Relaxed structures: In5N2AsSb2

In In5N2AsSb2, every In atom was replaced by Al or Ga. Each began in the structure of In5N2AsSb2, and the atoms and the lattice relaxed within its symmetry.

In5N2AsSb2 (Cm), relaxed in HSE06 (our DFT code):
{"group": "Cm", "cell": {"a": 13.739, "b": 4.042, "c": 10.153, "beta": 120.16}, "sites": [["As", "2a", 0.2022, 0, 0.554], ["In", "2a", 0.0766, 0.5, 0.3991], ["In", "2a", 0.1659, 0, 0.7841], ["In", "2a", 0.3393, 0.5, 0.2723], ["In", "2a", 0.415, 0, 0.6], ["In", "2a", 0.4908, 0.5, 0.9289], ["N", "2a", 0.4134, 0, 0.3847], ["N", "2a", 0.4877, 0.5, 0.7137], ["Sb", "2a", 0.1039, 0.5, 0.1424], ["Sb", "2a", 0.3052, 0.5, 0.9709]]}

In5N2AsSb2 (Cm), relaxed in HISS (our DFT code):
{"group": "Cm", "cell": {"a": 13.641, "b": 4.034, "c": 10.057, "beta": 120.41}, "sites": [["As", "2a", 0.2018, 0, 0.5541], ["In", "2a", 0.0769, 0.5, 0.3986], ["In", "2a", 0.1659, 0, 0.7852], ["In", "2a", 0.3396, 0.5, 0.2716], ["In", "2a", 0.4141, 0, 0.5997], ["In", "2a", 0.4914, 0.5, 0.9303], ["N", "2a", 0.4139, 0, 0.3849], ["N", "2a", 0.4873, 0.5, 0.7137], ["Sb", "2a", 0.1044, 0.5, 0.1421], ["Sb", "2a", 0.3046, 0.5, 0.9699]]}

In5N2AsSb2 (Cm), relaxed in LDA (CP2K):
{"group": "Cm", "cell": {"a": 13.62, "b": 3.994, "c": 10.069, "beta": 120.01}, "sites": [["As", "2a", 0.2029, 0, 0.554], ["In", "2a", 0.0769, 0.5, 0.3988], ["In", "2a", 0.1662, 0, 0.7837], ["In", "2a", 0.3394, 0.5, 0.2728], ["In", "2a", 0.415, 0, 0.6006], ["In", "2a", 0.4902, 0.5, 0.929], ["N", "2a", 0.4129, 0, 0.3839], ["N", "2a", 0.4874, 0.5, 0.7131], ["Sb", "2a", 0.1041, 0.5, 0.1423], ["Sb", "2a", 0.3051, 0.5, 0.9718]]}

Al5N2AsSb2 (Cm), relaxed in PBEsol (our DFT code):
{"group": "Cm", "cell": {"a": 12.639, "b": 3.661, "c": 9.298, "beta": 121.18}, "sites": [["Al", "2a", 0.0688, 0.5, 0.3979], ["Al", "2a", 0.1572, 0, 0.7776], ["Al", "2a", 0.3492, 0.5, 0.2909], ["Al", "2a", 0.4202, 0, 0.6012], ["Al", "2a", 0.4849, 0.5, 0.9091], ["As", "2a", 0.2048, 0, 0.5548], ["N", "2a", 0.416, 0, 0.3932], ["N", "2a", 0.4856, 0.5, 0.7052], ["Sb", "2a", 0.1052, 0.5, 0.1412], ["Sb", "2a", 0.3081, 0.5, 0.9788]]}

Al5N2AsSb2 (Cm), relaxed in HSE06 (our DFT code):
{"group": "Cm", "cell": {"a": 12.624, "b": 3.698, "c": 9.273, "beta": 121.29}, "sites": [["Al", "2a", 0.0123, 0, 0.0866], ["Al", "2a", 0.0808, 0.5, 0.4], ["Al", "2a", 0.1519, 0, 0.7126], ["Al", "2a", 0.3422, 0.5, 0.2204], ["Al", "2a", 0.4304, 0, 0.6014], ["As", "2a", 0.2969, 0.5, 0.4459], ["N", "2a", 0.014, 0, 0.2928], ["N", "2a", 0.0832, 0.5, 0.6066], ["Sb", "2a", 0.1931, 0, 0.025], ["Sb", "2a", 0.3952, 0, 0.8588]]}

Ga5N2AsSb2 (Cm), relaxed in PBEsol (our DFT code):
{"group": "Cm", "cell": {"a": 12.657, "b": 3.746, "c": 9.345, "beta": 120.04}, "sites": [["As", "2a", 0.298, 0.5, 0.4473], ["Ga", "2a", 0.0094, 0, 0.0772], ["Ga", "2a", 0.0834, 0.5, 0.4001], ["Ga", "2a", 0.1568, 0, 0.7209], ["Ga", "2a", 0.3379, 0.5, 0.2183], ["Ga", "2a", 0.4256, 0, 0.5988], ["N", "2a", 0.0123, 0, 0.288], ["N", "2a", 0.0849, 0.5, 0.6113], ["Sb", "2a", 0.1951, 0, 0.0293], ["Sb", "2a", 0.3967, 0, 0.8589]]}

Ga5N2AsSb2 (Cm), relaxed in HSE06 (our DFT code):
{"group": "Cm", "cell": {"a": 12.695, "b": 3.766, "c": 9.363, "beta": 120.13}, "sites": [["As", "2a", 0.2012, 0, 0.5529], ["Ga", "2a", 0.0743, 0.5, 0.4014], ["Ga", "2a", 0.1622, 0, 0.7826], ["Ga", "2a", 0.3425, 0.5, 0.2766], ["Ga", "2a", 0.4163, 0, 0.5992], ["Ga", "2a", 0.4918, 0.5, 0.9245], ["N", "2a", 0.4153, 0, 0.3888], ["N", "2a", 0.4881, 0.5, 0.7133], ["Sb", "2a", 0.1034, 0.5, 0.1417], ["Sb", "2a", 0.3047, 0.5, 0.969]]}

Ga5N2AsSb2 (Cm), relaxed in HISS (our DFT code):
{"group": "Cm", "cell": {"a": 12.6, "b": 3.759, "c": 9.275, "beta": 120.36}, "sites": [["As", "2a", 0.2008, 0, 0.5531], ["Ga", "2a", 0.0749, 0.5, 0.4014], ["Ga", "2a", 0.1627, 0, 0.7842], ["Ga", "2a", 0.3419, 0.5, 0.2746], ["Ga", "2a", 0.4154, 0, 0.5986], ["Ga", "2a", 0.493, 0.5, 0.9265], ["N", "2a", 0.4157, 0, 0.3889], ["N", "2a", 0.4882, 0.5, 0.7138], ["Sb", "2a", 0.1034, 0.5, 0.1414], ["Sb", "2a", 0.304, 0.5, 0.9675]]}

Ga5N2AsSb2 (Cm), relaxed in LDA (CP2K):
{"group": "Cm", "cell": {"a": 12.587, "b": 3.728, "c": 9.276, "beta": 120.09}, "sites": [["As", "2a", 0.2016, 0, 0.5525], ["Ga", "2a", 0.0747, 0.5, 0.4009], ["Ga", "2a", 0.1626, 0, 0.7822], ["Ga", "2a", 0.3427, 0.5, 0.2774], ["Ga", "2a", 0.4163, 0, 0.6001], ["Ga", "2a", 0.4912, 0.5, 0.9249], ["N", "2a", 0.4149, 0, 0.3879], ["N", "2a", 0.4879, 0.5, 0.7129], ["Sb", "2a", 0.1037, 0.5, 0.1416], ["Sb", "2a", 0.3044, 0.5, 0.9696]]}
